Relaxed structures: Ga4P3As

Biaxial strain was applied to Ga4P3As in the (001) plane. Positive strain is tensile. The atoms and the rest of the lattice relaxed, so that the only stress is the imposed one.

Ga4P3As (P-4m2), -0.8% biaxial strain in the (001) plane, relaxed in LDA (VASP):
{"group": "P-4m2", "cell": {"a": 3.825, "c": 10.957}, "sites": [["As", "1b", 0.5, 0.5, 0], ["Ga", "2g", 0, 0.5, 0.3773], ["Ga", "2g", 0, 0.5, 0.8681], ["P", "1c", 0.5, 0.5, 0.5], ["P", "2e", 0, 0, 0.2544]]}

Ga4P3As (P-4m2), -1.6% biaxial strain in the (001) plane, relaxed in LDA (VASP):
{"group": "P-4m2", "cell": {"a": 3.795, "c": 11.035}, "sites": [["As", "1b", 0.5, 0.5, 0], ["Ga", "2g", 0, 0.5, 0.3773], ["Ga", "2g", 0, 0.5, 0.8682], ["P", "1c", 0.5, 0.5, 0.5], ["P", "2e", 0, 0, 0.2544]]}

Ga4P3As (P-4m2), -2.4% biaxial strain in the (001) plane, relaxed in LDA (VASP):
{"group": "P-4m2", "cell": {"a": 3.764, "c": 11.111}, "sites": [["As", "1b", 0.5, 0.5, 0], ["Ga", "2g", 0, 0.5, 0.3773], ["Ga", "2g", 0, 0.5, 0.8682], ["P", "1c", 0.5, 0.5, 0.5], ["P", "2e", 0, 0, 0.2544]]}

Ga4P3As (P-4m2), -2.4% biaxial strain in the (001) plane, other dimensions held, relaxed in LDA (VASP):
{"group": "P-4m2", "cell": {"a": 3.764, "c": 10.881}, "sites": [["As", "1b", 0.5, 0.5, 0], ["Ga", "2g", 0, 0.5, 0.3773], ["Ga", "2g", 0, 0.5, 0.8681], ["P", "1c", 0.5, 0.5, 0.5], ["P", "2e", 0, 0, 0.2544]]}
